Relaxed structures: InAs

One point defect at a time was put into InAs: In vacancy; As vacancy. The perfect cell has 32 atoms. Its lattice was held, and the atoms relaxed.

A neutral In vacancy in InAs (F-43m), 32-atom cell, spin-polarized, relaxed in r2SCAN (VASP):
{"group": "I-43m", "cell": {"a": 12.218}, "sites": [["As", "8c", 0.1147, 0.1147, 0.8853], ["As", "24g", 0.1257, 0.374, 0.626], ["In", "6b", 0, 0, 0.5], ["In", "24g", 0.0026, 0.246, 0.754]]}

A neutral As vacancy in InAs (F-43m), 32-atom cell, spin-polarized, relaxed in r2SCAN (VASP):
{"group": "I-43m", "cell": {"a": 12.218}, "sites": [["As", "6b", 0, 0, 0.5], ["As", "24g", 0.0006, 0.2465, 0.2465], ["In", "8c", 0.1122, 0.1122, 0.1122], ["In", "24g", 0.1258, 0.3735, 0.3735]]}
